Relaxed structures: Ga4Sb3Bi

Biaxial strain was applied to Ga4Sb3Bi in the (001) plane. Positive strain is tensile. The atoms and the rest of the lattice relaxed, so that the only stress is the imposed one.

Ga4Sb3Bi (P-43m), +0.8% biaxial strain in the (001) plane, relaxed in PBE (VASP):
{"group": "P-42m", "cell": {"a": 6.322, "c": 6.227}, "sites": [["Bi", "1a", 0, 0, 0], ["Ga", "4n", 0.2537, 0.2537, 0.2536], ["Sb", "1d", 0.5, 0.5, 0], ["Sb", "2f", 0, 0.5, 0.5]]}

Ga4Sb3Bi (P-43m), +1.6% biaxial strain in the (001) plane, relaxed in PBE (VASP):
{"group": "P-42m", "cell": {"a": 6.373, "c": 6.182}, "sites": [["Bi", "1a", 0, 0, 0], ["Ga", "4n", 0.2537, 0.2537, 0.2536], ["Sb", "1d", 0.5, 0.5, 0], ["Sb", "2f", 0, 0.5, 0.5]]}

Ga4Sb3Bi (P-43m), +2.4% biaxial strain in the (001) plane, relaxed in PBE (VASP):
{"group": "P-42m", "cell": {"a": 6.423, "c": 6.137}, "sites": [["Bi", "1a", 0, 0, 0], ["Ga", "4n", 0.2537, 0.2537, 0.2536], ["Sb", "1d", 0.5, 0.5, 0], ["Sb", "2f", 0, 0.5, 0.5]]}

Ga4Sb3Bi (P-43m), +2.4% biaxial strain in the (001) plane, other dimensions held, relaxed in PBE (VASP):
{"group": "P-42m", "cell": {"a": 6.423, "c": 6.272}, "sites": [["Bi", "1a", 0, 0, 0], ["Ga", "4n", 0.2536, 0.2536, 0.2536], ["Sb", "1d", 0.5, 0.5, 0], ["Sb", "2f", 0, 0.5, 0.5]]}
